Relaxed structures: HfGe5N8

One point defect at a time was put into HfGe5N8: N vacancy (next to 3 Ge); N vacancy (next to 2 Ge and 1 Hf); H interstitial. The perfect cell has 28 atoms. Its lattice was held, and the atoms relaxed.

A neutral N vacancy (next to 3 Ge) in HfGe5N8 (I-4), 28-atom cell, spin-polarized, relaxed in PBEsol (VASP):
27
Lattice="0 0 6.9073 -6.9566 0 0 0 -6.9566 0" pbc="T T T"
Hf -3.494 -3.463 0.053
N -1.804 -6.764 0.725
Ge -0.755 -5.204 0.825
Ge -6.286 -1.706 0.793
N -1.778 -3.704 1.086
N -5.219 -3.194 1.057
Ge -3.447 -6.886 1.665
N -6.616 -5.409 2.29
N -0.229 -1.634 2.414
Ge -5.237 -4.241 2.588
Ge -1.716 -2.685 2.614
N -3.675 -5.304 2.714
N -3.26 -1.569 2.705
Hf -6.951 -6.95 3.537
N -1.565 -3.738 4.157
N -5.367 -3.257 4.162
Ge -2.724 -5.226 4.321
Ge -4.274 -1.711 4.284
N -1.725 -6.736 4.523
N -5.252 -0.204 4.586
Ge -6.94 -3.525 5.161
N -3.714 -5.117 5.863
N -3.313 -1.791 5.865
Ge -1.793 -0.789 6.042
N -0.293 -1.942 6.117
Ge -5.146 -6.266 6.21
N -6.711 -5.115 6.161

A neutral N vacancy (next to 2 Ge and 1 Hf) in HfGe5N8 (I-4), 28-atom cell, spin-polarized, relaxed in PBEsol (VASP):
27
Lattice="0 0 6.9073 -6.9566 0 0 0 -6.9566 0" pbc="T T T"
Hf -3.729 -3.453 0.187
N -1.895 -6.738 0.709
Ge -0.835 -5.171 0.828
Ge -6.034 -1.849 0.766
N -5.067 -0.151 0.76
N -1.944 -3.715 1.053
Ge -3.463 -6.954 1.737
N -0.176 -1.688 2.291
N -6.756 -5.242 2.351
Ge -5.181 -4.254 2.52
Ge -1.685 -2.697 2.561
N -3.308 -1.662 2.659
N -3.698 -5.463 2.838
Hf -6.931 -0.005 3.389
N -1.563 -3.692 4.135
N -5.37 -3.269 4.136
Ge -4.278 -1.748 4.311
Ge -2.65 -5.219 4.357
N -1.612 -6.73 4.568
N -5.299 -0.228 4.556
Ge -6.954 -3.446 5.137
N -3.699 -5.041 5.876
N -3.271 -1.901 5.858
Ge -5.171 -6.141 6.072
Ge -1.769 -0.847 6.068
N -0.236 -1.905 6.168
N -6.631 -4.926 6.274

A neutral H interstitial in HfGe5N8 (I-4), 28-atom cell, relaxed in PBEsol (VASP):
29
Lattice="0 0 6.9073 -6.9566 0 0 0 -6.9566 0" pbc="T T T"
N -1.622 -6.812 0.858
Ge -0.753 -5.139 0.861
Ge -6.243 -1.876 0.85
N -5.393 -0.198 0.853
N -5.017 -3.244 1.069
N -2.041 -3.817 1.154
Ge -3.516 -0.148 1.563
H -3.027 -4.821 2.096
N -6.792 -5.077 2.466
N -0.199 -1.934 2.456
N -3.684 -5.385 2.728
Ge -5.246 -4.161 2.652
Ge -1.81 -2.74 2.666
N -3.273 -1.572 2.795
Hf -0.015 -0.024 3.185
N -1.764 -3.703 4.311
N -5.252 -3.275 4.317
Ge -4.283 -1.624 4.345
Ge -2.687 -5.361 4.386
N -1.517 -6.755 4.516
N -5.436 -0.203 4.483
Ge -0.027 -3.502 5.131
N -3.698 -5.361 5.916
N -3.316 -1.593 5.932
Ge -5.321 -6.227 6.083
Ge -1.675 -0.759 6.087
N -6.733 -4.997 6.211
N -0.293 -2.018 6.218
Hf -3.499 -3.477 6.694
